Ga5ScN6 (Pmm2)

Ga5ScN6 was modelled from Ga5AlN6 (Pmm2; itself made from GaN by substitution) by replacing Al by Sc.

VASP relaxed the cell in r2SCAN, with PBE PAW potentials (N, Sc_sv, Ga_d), a 520 eV cutoff, Gaussian smearing of 0.02 eV. That geometry also served for the hybrid HSE06 (VASP). A copy was also relaxed with PBEsol (VASP) and the machine-learned potential PET-OMat-S.

Computing times, on virtual CPUs of a shared Intel Xeon server
Method | k-points | One run
r2SCAN (VASP) | 8×3×6 | 5.2 min on 2 CPUs
PBEsol (VASP) | 8×3×6 | 4 min on 1 CPU
LAK (VASP) | 8×3×6 | 15 min on 1 CPU
MGGAC (VASP) | 8×3×6 | 6.7 min on 1 CPU
HSE06 (VASP) | 5×2×3 | 9.8 min on 12 CPUs
DSH (VASP) | 5×2×3 | 12 min on 12 CPUs
PET-OMat-S | n/a | under 1 s on 1 CPU
One run is the wall time to compute the 12-atom cell from scratch, at fixed geometry with those k-points, plus any analysis of its bands, orbitals and charges, which differs between methods. One run of DSH (VASP) leaves out the run for its permittivity.

The crystal is orthorhombic, Pmm2 (No. 25), with a = 3.229 Å, b = 9.747 Å, c = 4.548 Å. Its sites are N 2g (0, 0.164, 0.745), 2h (1/2, 0.322, 0.244), 1b (0, 1/2, 0.781), 1c (1/2, 0, 0.245); Sc 1d (1/2, 1/2, 0.501); Ga 1a (0, 0, 0.998), 2h (1/2, 0.162, 0.497), 2g (0, 0.326, 0.001). Sc has 4 N at 2.06 to 2.09 Å; Ga has 4 N at 1.94 to 1.97 Å.

Band gap (eV): r2SCAN gives 2.36, HSE06 gives 3.18, PBEsol gives 1.97
Formation energy (eV/atom): r2SCAN gives −0.836, PBEsol gives −0.769, PET-OMat-S gives −0.673
Volume per atom (Å³): r2SCAN gives 11.93, PBEsol gives 11.82, PET-OMat-S gives 12.24
Mean static permittivity: PBEsol gives 11.1
Bulk modulus (GPa): r2SCAN gives 179, PBEsol gives 178, PET-OMat-S gives 157
Harmonic-mean electron mass (m_e): r2SCAN gives 0.229, PBEsol gives 0.222

In r2SCAN the gap is direct; the valence edge is mainly N p; the conduction edge is mainly N s and Ga s. The tight-binding model GFN1-xTB disagrees on the bulk modulus, giving 103 GPa.

At 0 K, PBEsol finds no imaginary vibration at the zone centre.